Ba3TaSn2O9 (P4/mmm)

Ba3TaSn2O9 was derived from Ba3TaTi2O9 (P4/mmm; itself made from BaTiO3 by substitution) by replacing Ti by Sn.

VASP relaxed the cell in PBE, with PBE PAW potentials (O, Sn_d, Ba_sv, Ta_pv), a 520 eV cutoff, Gaussian smearing of 0.1 eV. A copy was also relaxed with the machine-learned potential MACE-MPA-0.

Computing times, on virtual CPUs of a shared server
Method | k-points | One run
PBE (VASP) | 8×8×3 | 2.3 min on 4 CPUs
MACE-MPA-0 | n/a | under 1 s on 1 CPU
One run is the wall time to compute the 15-atom cell from scratch, at fixed geometry with those k-points, plus any analysis of its bands, orbitals and charges, which differs between methods.

The density of states is a broadened average over interpolated bands, and can be 20% or more from the value at the Fermi level itself.

The crystal is tetragonal (P4/mmm). Its primitive cell in POSCAR format:
Ba3TaSn2O9
1.0
4.1967 0 0
0 0 -4.1967
0 12.7702 0
O Sn Ba Ta
9 2 3 1
Direct
0.5 0 0
0 0.5 0
0 0 0.154
0.5 0 0.326
0 0.5 0.326
0 0 0.5
0.5 0 0.674
0 0.5 0.674
0 0 0.846
0 0 0.3333
0 0 0.6667
0.5 0.5 0.1706
0.5 0.5 0.5
0.5 0.5 0.8294
0 0 0

Property | Method and value
Formation energy (eV/atom) | PBE gives −2.434, MACE-MPA-0 gives −2.601
Volume per atom (Å³) | PBE gives 14.99, MACE-MPA-0 gives 14.81
Bulk modulus (GPa) | MACE-MPA-0 gives 110
Density of states within 0.4 eV of E_F (states/eV per atom) | PBE gives 0.08

It has no band gap in PBE, and the states at the Fermi level are mainly Sn s, O p and Ta d.

At 0 K, MACE-MPA-0 finds it unstable, with imaginary vibration at the zone centre (down to 38i cm⁻¹).